LaYSc2Zn2In2 (P-4m2)

This crystal was modelled from YScZnIn (F-43m) by rearranging the Sc and Y atoms into a pattern of space group P42/mmc, then replacing 50% of the Y by La in an ordered pattern.

r2SCAN: meta-GGA DFT (our DFT code), gave the structure
HSE06: hybrid DFT (our DFT code), relaxed for itself
PBEsol: plane-wave DFT (our DFT code), relaxed for itself
PBEsol+SOC: plane-wave DFT (VASP), at the r2SCAN geometry

Computing times, on virtual CPUs of a shared AMD EPYC server
Method | k-points | One run
r2SCAN (our DFT code) | 7×7×5 | 59 s on 1 CPU
PBEsol (our DFT code) | 7×7×5 | 34 s on 1 CPU
PBEsol+SOC (VASP) | 7×7×5 | not given
r2SCAN+SOC (our DFT code) | 7×7×5 | 80 s on 2 CPUs
HSE06 (our DFT code) | 6×6×4 | 99 s on 4 CPUs
HISS (our DFT code) | 6×6×4 | 2.6 min on 4 CPUs
One run is the wall time to compute the 8-atom cell from scratch, at fixed geometry with those k-points, plus any analysis of its bands, orbitals and charges, which differs between methods.

HSE06 tends to make a metal's bands too wide and its moments too large, so a GGA is often nearer to measurement. The density of states is a broadened average over interpolated bands, and can be 20% or more from the value at the Fermi level itself.

The crystal is tetragonal (P-4m2). Its primitive cell in POSCAR format:
LaYSc2Zn2In2
1.0
3.6059 0 -3.6059
-3.6059 0 -3.6059
0 7.3784 0
Sc La Zn Y In
2 1 2 1 2
Direct
0 0 0.5
0 0 0
0.5 0.5 0
0 0.5 0.7334
0.5 0 0.2666
0.5 0.5 0.5
0 0.5 0.2632
0.5 0 0.7368

At 0 K, PBEsol finds no imaginary vibration at the zone centre, though the machine-learned potential PET-OMat-S finds a vibration that is very soft or unstable.

Formation energy (eV/atom): r2SCAN gives −0.403, HSE06 gives −0.401, PBEsol gives −0.351
Volume per atom (Å³): r2SCAN gives 23.98, HSE06 gives 24.17, PBEsol gives 23.13
Bulk modulus (GPa): r2SCAN gives 63, HSE06 gives 62, PBEsol gives 65
Density of states within 0.4 eV of E_F (states/eV per atom): r2SCAN gives 0.72, HSE06 gives 0.59, PBEsol gives 0.81, PBEsol+SOC gives 0.82
Shear modulus (GPa): r2SCAN gives 30, HSE06 gives 32, PBEsol gives 28
Debye temperature from elasticity (K): r2SCAN gives 260, HSE06 gives 269, PBEsol gives 251

It has no band gap in r2SCAN. It has none in HSE06 or HISS either. LDA in the program GPAW has no result, as it didn't converge within the allowed steps.